Relaxed structures from a DFT study of Pb on Ge's site in Ge (Fd-3m)

They can include metastable forms and reference structures, such as a clean host or a free molecule. Learned potentials proposed many of the starting structures, and made any amorphous part.

A periodic cell (Ge53Pb), relaxed in r2SCAN:
54
Lattice="8.5147 -8.5147 0 8.5147 0 8.5147 0 -8.5147 8.5147" pbc="T T T"
Ge 4.961 -3.558 2.115
Ge 7.723 -6.328 2.187
Ge 2.207 -0.796 2.197
Ge 3.542 -4.973 3.546
Ge 9.215 -10.657 3.556
Ge 6.367 -7.817 3.556
Ge 4.965 -6.398 4.946
Ge 7.791 -3.568 4.939
Ge 2.124 -3.545 4.946
Ge 4.958 -0.707 4.949
Ge 7.799 -9.229 4.957
Ge 10.635 -6.392 4.956
Ge 9.224 -13.455 6.356
Ge 6.38 -10.649 6.385
Ge 12.059 -10.646 6.381
Ge 3.568 -7.808 6.358
Ge 9.217 -7.81 6.385
Ge 6.373 -4.973 6.383
Ge 2.241 -6.274 7.686
Ge 7.687 -0.83 7.683
Ge 7.798 -12.071 7.797
Ge 4.96 -9.229 7.797
Ge 10.635 -9.231 7.791
Ge 7.796 -6.39 7.791
Ge 13.473 -6.395 7.796
Ge 4.959 -3.552 7.795
Ge 10.633 -3.552 7.793
Pb 9.231 -16.332 9.159
Ge 6.361 -13.473 9.226
Ge 12.079 -13.464 9.233
Ge 3.564 -10.672 9.224
Ge 14.874 -10.668 9.23
Ge 9.216 -10.648 9.22
Ge 6.382 -7.811 9.221
Ge 12.051 -7.811 9.22
Ge 9.219 -4.974 9.219
Ge 10.631 -12.067 10.633
Ge 7.795 -9.233 10.632
Ge 13.47 -9.227 10.63
Ge 4.966 -6.393 10.633
Ge 10.637 -6.39 10.632
Ge 7.802 -3.554 10.63
Ge 12.069 -16.319 12.076
Ge 9.217 -13.483 12.068
Ge 14.898 -13.484 12.065
Ge 6.374 -10.648 12.06
Ge 12.052 -10.647 12.064
Ge 9.217 -7.811 12.054
Ge 13.473 -12.068 13.473
Ge 10.629 -9.227 13.473
Ge 7.805 -6.394 13.471
Ge 14.872 -16.325 14.873
Ge 12.055 -13.488 14.901
Ge 9.206 -10.688 14.861

A periodic cell (Ge53Pb, charge -2), relaxed in r2SCAN:
54
Lattice="8.5147 -8.5147 0 8.5147 0 8.5147 0 -8.5147 8.5147" pbc="T T T"
Ge 7.823 -6.389 2.072
Ge 2.127 -0.687 2.082
Ge 5.003 -3.509 2.17
Ge 9.299 -10.622 3.561
Ge 6.408 -7.732 3.557
Ge 3.574 -4.942 3.6
Ge 7.83 -9.198 4.938
Ge 10.657 -6.37 4.932
Ge 7.861 -3.586 4.941
Ge 4.979 -6.39 5.007
Ge 2.128 -3.534 5.009
Ge 4.936 -0.651 4.952
Ge 9.265 -13.486 6.422
Ge 6.415 -10.609 6.392
Ge 12.089 -10.636 6.419
Ge 3.537 -7.762 6.423
Ge 9.244 -7.782 6.389
Ge 6.39 -4.94 6.416
Ge 7.031 -1.493 6.939
Ge 7.818 -12.054 7.809
Ge 4.969 -9.209 7.811
Ge 10.66 -9.202 7.811
Ge 7.822 -6.368 7.811
Ge 13.499 -6.302 7.826
Ge 10.73 -3.537 7.825
Ge 2.066 -6.443 7.869
Ge 4.957 -3.556 7.884
Pb 8.783 -16.762 8.888
Ge 12.03 -13.515 9.204
Ge 9.239 -10.628 9.243
Ge 6.397 -7.789 9.244
Ge 12.087 -7.766 9.235
Ge 9.262 -4.944 9.236
Ge 6.401 -13.433 9.295
Ge 3.591 -10.626 9.298
Ge 14.959 -10.589 9.256
Ge 10.655 -12.075 10.64
Ge 4.951 -6.374 10.645
Ge 7.811 -9.216 10.662
Ge 13.522 -9.182 10.652
Ge 10.666 -6.364 10.674
Ge 7.849 -3.509 10.655
Ge 12.026 -16.331 12.034
Ge 9.21 -13.523 12.023
Ge 14.923 -13.458 12.041
Ge 12.084 -10.62 12.04
Ge 6.408 -10.619 12.138
Ge 9.236 -7.792 12.095
Ge 13.51 -12.032 13.465
Ge 10.672 -9.228 13.493
Ge 7.803 -6.354 13.492
Ge 14.849 -16.246 14.906
Ge 12.09 -13.459 14.894
Ge 9.301 -10.711 14.897

A periodic cell (Ge127Pb), relaxed in r2SCAN:
128
Lattice="11.353 -11.353 0 11.353 0 11.353 0 -11.353 11.353" pbc="T T T"
Ge 7.794 -6.377 2.122
Ge 4.98 -3.56 2.125
Ge 10.547 -9.132 2.221
Ge 2.229 -0.807 2.221
Ge 6.386 -7.807 3.543
Ge 3.55 -4.967 3.545
Ge 12.065 -13.505 3.57
Ge 9.198 -10.646 3.568
Ge 10.649 -12.059 4.967
Ge 7.795 -9.228 4.975
Ge 13.48 -9.227 4.966
Ge 4.969 -6.388 4.961
Ge 10.645 -6.377 4.979
Ge 2.131 -3.557 4.976
Ge 7.807 -3.55 4.962
Ge 4.98 -0.709 4.975
Ge 12.067 -16.319 6.381
Ge 9.228 -13.479 6.382
Ge 14.903 -13.48 6.385
Ge 6.385 -10.644 6.379
Ge 12.064 -10.642 6.388
Ge 3.551 -7.803 6.381
Ge 9.222 -7.807 6.384
Ge 6.386 -4.967 6.381
Ge 10.647 -14.901 7.8
Ge 7.807 -12.062 7.8
Ge 13.482 -12.064 7.804
Ge 4.982 -9.227 7.79
Ge 10.643 -9.225 7.804
Ge 16.321 -9.228 7.8
Ge 2.13 -6.375 7.791
Ge 7.805 -6.389 7.801
Ge 13.483 -6.389 7.799
Ge 10.641 -3.563 7.789
Ge 4.968 -3.548 7.803
Ge 7.794 -0.707 7.792
Ge 12.064 -19.131 9.197
Ge 9.23 -16.319 9.223
Ge 14.902 -16.317 9.221
Ge 6.39 -13.48 9.222
Ge 12.063 -13.482 9.221
Ge 17.737 -13.482 9.22
Ge 3.576 -10.645 9.194
Ge 9.224 -10.643 9.221
Ge 14.9 -10.644 9.22
Ge 6.388 -7.805 9.221
Ge 12.062 -7.804 9.219
Ge 9.222 -4.971 9.22
Ge 2.232 -9.126 10.541
Ge 10.544 -0.812 10.541
Ge 10.65 -17.736 10.647
Ge 7.809 -14.901 10.641
Ge 13.483 -14.899 10.641
Ge 4.975 -12.059 10.644
Ge 10.643 -12.064 10.64
Ge 16.317 -12.066 10.641
Ge 7.81 -9.222 10.642
Ge 13.482 -9.225 10.639
Ge 19.153 -9.231 10.645
Ge 4.981 -6.374 10.642
Ge 10.644 -6.389 10.64
Ge 16.321 -6.389 10.64
Ge 7.793 -3.561 10.641
Ge 13.478 -3.552 10.643
Pb 12.064 -21.997 12.05
Ge 9.2 -19.136 12.058
Ge 14.929 -19.132 12.06
Ge 6.387 -16.32 12.059
Ge 12.064 -16.314 12.061
Ge 17.74 -16.321 12.06
Ge 3.574 -13.507 12.057
Ge 9.225 -13.481 12.062
Ge 14.9 -13.484 12.063
Ge 20.55 -13.509 12.06
Ge 6.395 -10.642 12.06
Ge 12.062 -10.643 12.058
Ge 17.73 -10.646 12.061
Ge 9.226 -7.803 12.062
Ge 14.9 -7.806 12.06
Ge 12.063 -4.974 12.058
Ge 13.477 -17.741 13.477
Ge 10.643 -14.903 13.482
Ge 16.319 -14.906 13.481
Ge 7.81 -12.062 13.483
Ge 13.481 -12.064 13.48
Ge 19.153 -12.064 13.477
Ge 4.974 -9.227 13.477
Ge 10.647 -9.224 13.481
Ge 16.317 -9.227 13.481
Ge 7.809 -6.383 13.482
Ge 13.485 -6.387 13.48
Ge 10.651 -3.55 13.476
Ge 14.927 -21.996 14.921
Ge 17.74 -19.156 14.898
Ge 12.059 -19.136 14.923
Ge 9.223 -16.323 14.898
Ge 14.899 -16.325 14.898
Ge 20.581 -16.314 14.898
Ge 6.388 -13.482 14.898
Ge 12.062 -13.484 14.899
Ge 17.737 -13.485 14.899
Ge 9.225 -10.64 14.901
Ge 14.9 -10.646 14.901
Ge 12.064 -7.802 14.899
Ge 16.324 -17.737 16.32
Ge 13.482 -14.904 16.318
Ge 19.16 -14.9 16.32
Ge 10.642 -12.065 16.316
Ge 16.318 -12.069 16.32
Ge 7.809 -9.219 16.32
Ge 13.485 -9.222 16.316
Ge 10.645 -6.384 16.318
Ge 17.741 -21.997 17.733
Ge 14.903 -19.159 17.733
Ge 20.581 -19.154 17.741
Ge 12.061 -16.32 17.736
Ge 17.742 -16.318 17.741
Ge 9.221 -13.482 17.733
Ge 14.898 -13.485 17.741
Ge 12.063 -10.643 17.728
Ge 19.16 -17.739 19.161
Ge 16.322 -14.902 19.161
Ge 13.476 -12.06 19.153
Ge 10.651 -9.228 19.153
Ge 20.553 -21.995 20.549
Ge 12.06 -13.511 20.545
Ge 17.738 -19.162 20.574
Ge 14.898 -16.322 20.575

A periodic cell (Ge53Pb), relaxed in HSE06:
54
Lattice="8.5147 -8.5147 0 8.5147 0 8.5147 0 -8.5147 8.5147" pbc="T T T"
Ge 4.961 -3.558 2.115
Ge 7.723 -6.328 2.187
Ge 2.207 -0.796 2.197
Ge 3.542 -4.973 3.546
Ge 9.215 -10.657 3.556
Ge 6.367 -7.817 3.556
Ge 4.965 -6.398 4.946
Ge 7.791 -3.568 4.939
Ge 2.124 -3.545 4.946
Ge 4.958 -0.707 4.949
Ge 7.799 -9.229 4.957
Ge 10.635 -6.392 4.956
Ge 9.224 -13.455 6.356
Ge 6.38 -10.649 6.385
Ge 12.059 -10.646 6.381
Ge 3.568 -7.808 6.358
Ge 9.217 -7.81 6.385
Ge 6.373 -4.973 6.383
Ge 2.241 -6.274 7.686
Ge 7.687 -0.83 7.683
Ge 7.798 -12.071 7.797
Ge 4.96 -9.229 7.797
Ge 10.635 -9.231 7.791
Ge 7.796 -6.39 7.791
Ge 13.473 -6.395 7.796
Ge 4.959 -3.552 7.795
Ge 10.633 -3.552 7.793
Pb 9.231 -16.332 9.159
Ge 6.361 -13.473 9.226
Ge 12.079 -13.464 9.233
Ge 3.564 -10.672 9.224
Ge 14.874 -10.668 9.23
Ge 9.216 -10.648 9.22
Ge 6.382 -7.811 9.221
Ge 12.051 -7.811 9.22
Ge 9.219 -4.974 9.219
Ge 10.631 -12.067 10.633
Ge 7.795 -9.233 10.632
Ge 13.47 -9.227 10.63
Ge 4.966 -6.393 10.633
Ge 10.637 -6.39 10.632
Ge 7.802 -3.554 10.63
Ge 12.069 -16.319 12.076
Ge 9.217 -13.483 12.068
Ge 14.898 -13.484 12.065
Ge 6.374 -10.648 12.06
Ge 12.052 -10.647 12.064
Ge 9.217 -7.811 12.054
Ge 13.473 -12.068 13.473
Ge 10.629 -9.227 13.473
Ge 7.805 -6.394 13.471
Ge 14.872 -16.325 14.873
Ge 12.055 -13.488 14.901
Ge 9.206 -10.688 14.861

A periodic cell (Ge53Pb, charge -2), relaxed in HSE06:
54
Lattice="8.5147 -8.5147 0 8.5147 0 8.5147 0 -8.5147 8.5147" pbc="T T T"
Ge 7.826 -6.392 2.065
Ge 2.125 -0.683 2.075
Ge 5.007 -3.505 2.182
Ge 9.297 -10.622 3.562
Ge 6.408 -7.733 3.559
Ge 3.57 -4.944 3.594
Ge 7.831 -9.198 4.938
Ge 10.659 -6.368 4.94
Ge 7.865 -3.586 4.94
Ge 4.935 -0.647 4.949
Ge 4.983 -6.379 5.008
Ge 2.139 -3.53 5.01
Ge 9.262 -13.481 6.421
Ge 6.413 -10.612 6.387
Ge 12.096 -10.629 6.424
Ge 3.543 -7.768 6.421
Ge 9.244 -7.782 6.391
Ge 6.396 -4.933 6.421
Ge 7.034 -1.489 6.941
Ge 7.814 -12.051 7.809
Ge 4.974 -9.213 7.811
Ge 10.659 -9.202 7.812
Ge 7.823 -6.369 7.811
Ge 13.497 -6.299 7.828
Ge 10.733 -3.537 7.83
Ge 2.064 -6.447 7.865
Ge 4.951 -3.563 7.885
Pb 8.767 -16.78 8.864
Ge 12.024 -13.519 9.214
Ge 9.238 -10.63 9.243
Ge 6.397 -7.789 9.245
Ge 12.085 -7.766 9.233
Ge 9.262 -4.947 9.233
Ge 6.397 -13.429 9.297
Ge 3.597 -10.629 9.299
Ge 14.949 -10.599 9.253
Ge 10.654 -12.07 10.645
Ge 13.523 -9.18 10.646
Ge 4.956 -6.374 10.647
Ge 7.851 -3.51 10.649
Ge 7.81 -9.218 10.659
Ge 10.662 -6.368 10.672
Ge 12.02 -16.325 12.034
Ge 9.215 -13.528 12.024
Ge 14.926 -13.455 12.043
Ge 12.088 -10.617 12.041
Ge 6.414 -10.613 12.145
Ge 9.233 -7.795 12.093
Ge 13.509 -12.033 13.463
Ge 10.67 -9.228 13.491
Ge 7.804 -6.356 13.491
Ge 14.845 -16.244 14.907
Ge 12.092 -13.456 14.897
Ge 9.302 -10.714 14.9

A periodic cell (Ge53Pb), relaxed in DD-RSH-CAM:
54
Lattice="8.5147 -8.5147 0 8.5147 0 8.5147 0 -8.5147 8.5147" pbc="T T T"
Ge 4.961 -3.558 2.115
Ge 7.723 -6.328 2.187
Ge 2.207 -0.796 2.197
Ge 3.542 -4.973 3.546
Ge 9.215 -10.657 3.556
Ge 6.367 -7.817 3.556
Ge 4.965 -6.398 4.946
Ge 7.791 -3.568 4.939
Ge 2.124 -3.545 4.946
Ge 4.958 -0.707 4.949
Ge 7.799 -9.229 4.957
Ge 10.635 -6.392 4.956
Ge 9.224 -13.455 6.356
Ge 6.38 -10.649 6.385
Ge 12.059 -10.646 6.381
Ge 3.568 -7.808 6.358
Ge 9.217 -7.81 6.385
Ge 6.373 -4.973 6.383
Ge 2.241 -6.274 7.686
Ge 7.687 -0.83 7.683
Ge 7.798 -12.071 7.797
Ge 4.96 -9.229 7.797
Ge 10.635 -9.231 7.791
Ge 7.796 -6.39 7.791
Ge 13.473 -6.395 7.796
Ge 4.959 -3.552 7.795
Ge 10.633 -3.552 7.793
Pb 9.231 -16.332 9.159
Ge 6.361 -13.473 9.226
Ge 12.079 -13.464 9.233
Ge 3.564 -10.672 9.224
Ge 14.874 -10.668 9.23
Ge 9.216 -10.648 9.22
Ge 6.382 -7.811 9.221
Ge 12.051 -7.811 9.22
Ge 9.219 -4.974 9.219
Ge 10.631 -12.067 10.633
Ge 7.795 -9.233 10.632
Ge 13.47 -9.227 10.63
Ge 4.966 -6.393 10.633
Ge 10.637 -6.39 10.632
Ge 7.802 -3.554 10.63
Ge 12.069 -16.319 12.076
Ge 9.217 -13.483 12.068
Ge 14.898 -13.484 12.065
Ge 6.374 -10.648 12.06
Ge 12.052 -10.647 12.064
Ge 9.217 -7.811 12.054
Ge 13.473 -12.068 13.473
Ge 10.629 -9.227 13.473
Ge 7.805 -6.394 13.471
Ge 14.872 -16.325 14.873
Ge 12.055 -13.488 14.901
Ge 9.206 -10.688 14.861

A periodic cell (Ge53Pb, charge -2), relaxed in DD-RSH-CAM:
54
Lattice="8.5147 -8.5147 0 8.5147 0 8.5147 0 -8.5147 8.5147" pbc="T T T"
Ge 7.837 -6.402 2.053
Ge 2.116 -0.672 2.064
Ge 5.01 -3.502 2.186
Ge 9.301 -10.618 3.558
Ge 6.412 -7.729 3.556
Ge 3.572 -4.943 3.597
Ge 7.831 -9.198 4.935
Ge 10.659 -6.367 4.941
Ge 7.867 -3.589 4.939
Ge 4.932 -0.644 4.948
Ge 4.984 -6.38 5.01
Ge 2.138 -3.529 5.012
Ge 9.265 -13.485 6.427
Ge 6.414 -10.611 6.387
Ge 12.098 -10.627 6.426
Ge 3.539 -7.764 6.426
Ge 9.243 -7.783 6.391
Ge 6.397 -4.931 6.423
Ge 7.028 -1.495 6.933
Ge 7.814 -12.052 7.809
Ge 4.973 -9.212 7.81
Ge 10.658 -9.202 7.811
Ge 7.822 -6.37 7.81
Ge 13.498 -6.296 7.834
Ge 10.737 -3.537 7.835
Ge 2.053 -6.457 7.878
Ge 4.953 -3.56 7.889
Pb 8.746 -16.802 8.844
Ge 12.021 -13.522 9.212
Ge 9.238 -10.63 9.243
Ge 6.396 -7.789 9.245
Ge 12.084 -7.766 9.233
Ge 9.262 -4.949 9.233
Ge 6.401 -13.428 9.301
Ge 3.597 -10.624 9.304
Ge 14.954 -10.594 9.255
Ge 10.655 -12.07 10.644
Ge 13.526 -9.177 10.646
Ge 4.956 -6.373 10.647
Ge 7.854 -3.508 10.648
Ge 7.808 -9.22 10.658
Ge 10.664 -6.367 10.673
Ge 12.016 -16.323 12.03
Ge 9.217 -13.533 12.02
Ge 14.927 -13.455 12.043
Ge 12.087 -10.615 12.04
Ge 9.232 -7.796 12.091
Ge 6.417 -10.611 12.152
Ge 13.509 -12.032 13.462
Ge 10.669 -9.226 13.493
Ge 7.806 -6.356 13.493
Ge 14.843 -16.243 14.911
Ge 12.093 -13.455 14.898
Ge 9.304 -10.717 14.903
